Computed properties of Ta8CuRuRh2 (I4/mmm)

This crystal was derived from Zr4RuRh (P4/mmm) by replacing 50% of the Ru by Cu in an ordered pattern, then replacing Zr by Ta.

How was it computed?
The DFT code relaxed the cell in r2SCAN, with the DFT code's soft PAW datasets, plane waves to 500 eV, Gaussian smearing of 0.1 eV. A copy was also relaxed with the hybrid HSE06.

Computing times, on virtual CPUs of a shared AMD EPYC server
Method | k-points | One run
r2SCAN | 7×7×7 | 2.1 min on 1 CPU
r2SCAN+SOC | 7×7×7 | 2.4 min on 4 CPUs
HSE06 | 7×7×7 | 51 s on 16 CPUs
One run is the wall time to compute the 12-atom cell from scratch, at fixed geometry with those k-points, plus any analysis of its bands, orbitals and charges, which differs between methods.

A machine-learned potential finds that this structure, once disturbed, distorts and gains at least 20 meV per atom. HSE06 tends to make a metal's bands too wide and its moments too large, so a GGA is often nearer to measurement. The density of states is a broadened average over interpolated bands, and can be 20% or more from the value at the Fermi level itself.

Where are the atoms?
The crystal is tetragonal (I4/mmm). Its primitive cell in POSCAR format:
Ta8CuRuRh2
1.0
-3.2264 3.2264 0
-3.2264 -3.2264 0
3.2264 0 9.5289
Ta Cu Ru Rh
8 1 1 2
Direct
0.168 0.168 0.336
0.6672 0.6672 0.3345
0.3328 0.3328 0.6655
0.832 0.832 0.664
0.0801 0.5801 0.1602
0.5801 0.0801 0.1602
0.4199 0.9199 0.8398
0.9199 0.4199 0.8398
0 0 0
0.5 0.5 0
0.25 0.75 0.5
0.75 0.25 0.5

What does the calculation predict?
Property | Method and value
Formation energy (eV/atom) | r2SCAN gives −0.165, HSE06 gives −0.236
Volume per atom (Å³) | r2SCAN gives 16.53, HSE06 gives 16.52
Density of states within 0.4 eV of E_F (states/eV per atom) | r2SCAN gives 0.84, HSE06 gives 0.60
Highest phonon at Γ (cm⁻¹) | r2SCAN gives 197

It has no band gap in r2SCAN, and the states at the Fermi level are mainly Ta d. It has none in HSE06 either.

What is known of its stability?
At 0 K, r2SCAN finds no imaginary vibration at the zone centre, though the machine-learned potential PET-MAD-S 1.6 finds it unstable, with imaginary vibration at the zone centre (down to 76i cm⁻¹).